Computed properties of NaAg2Sb (Fm-3m)

This crystal was derived from NaLi2Sb (Fm-3m) by replacing Li by Ag.

VASP relaxed the cell in PBEsol, with PBE PAW potentials (Na_pv, Ag, Sb), a 520 eV cutoff, Gaussian smearing of 0.1 eV. A copy was also relaxed with the machine-learned potential SevenNet-l3i5.

Computing times, on virtual CPUs of a shared Intel Xeon server
Method | k-points | One run
PBEsol (VASP) | 10×10×10 | not given
r2SCAN (GPAW) | 10×10×10 | 4.4 min on 2 CPUs
HSEsol (VASP) | 5×5×5 | not given
SevenNet-l3i5 | n/a | under 1 s on 1 CPU
One run is the wall time to compute the 4-atom cell from scratch, at fixed geometry with those k-points, plus any analysis of its bands, orbitals and charges, which differs between methods.

A machine-learned potential finds that this structure, once disturbed, distorts and gains at least 43 meV per atom. The density of states is a broadened average over interpolated bands, and can be 20% or more from the value at the Fermi level itself.

data_NaAg2Sb
_symmetry_space_group_name_H-M 'Fm-3m'
_symmetry_Int_Tables_number 225
_cell_length_a 6.837
_cell_length_b 6.837
_cell_length_c 6.837
_cell_angle_alpha 90
_cell_angle_beta 90
_cell_angle_gamma 90
loop_
_atom_site_label
_atom_site_fract_x
_atom_site_fract_y
_atom_site_fract_z
Ag1 0.25 0.25 0.25
Na1 0 0 0.5
Sb1 0 0 0

Method | Formation energy (eV/atom) | Volume per atom (Å³) | Density of states at E_F (states/eV per atom) | Highest phonon at Γ (cm⁻¹)
PBEsol | −0.100 | 19.98 | 0.14 | 196
SevenNet-l3i5 | −0.137 | 21.45 | n/a | 163

It has no band gap in PBEsol.

At 0 K, PBEsol finds almost no stiffness against one strain.